Relaxed structures: BaTiS3

In BaTiS3, a fraction x of the Ti atoms was replaced by V. Every composition used one cell of 10 atoms with 2 of these sites, and the atoms and the lattice relaxed.

BaTiS3 (P63/mmc), unstable to distortion according to a learned potential, relaxed in PBE (VASP):
{"group": "P6_3/mmc", "cell": {"a": 6.783, "c": 5.833}, "sites": [["Ba", "2d", "1/3", "2/3", 0.75], ["S", "6h", 0.1659, 0.3318, 0.25], ["Ti", "2a", 0, 0, 0]]}

Ba2TiVS6 (P-3m1), spin-polarized, unstable to distortion according to a learned potential, relaxed in PBE (VASP):
{"group": "P-3m1", "cell": {"a": 6.787, "c": 5.661}, "sites": [["Ba", "2d", "1/3", "2/3", 0.7559], ["S", "6i", 0.1655, 0.331, 0.2432], ["Ti", "1b", 0, 0, 0.5], ["V", "1a", 0, 0, 0]]}
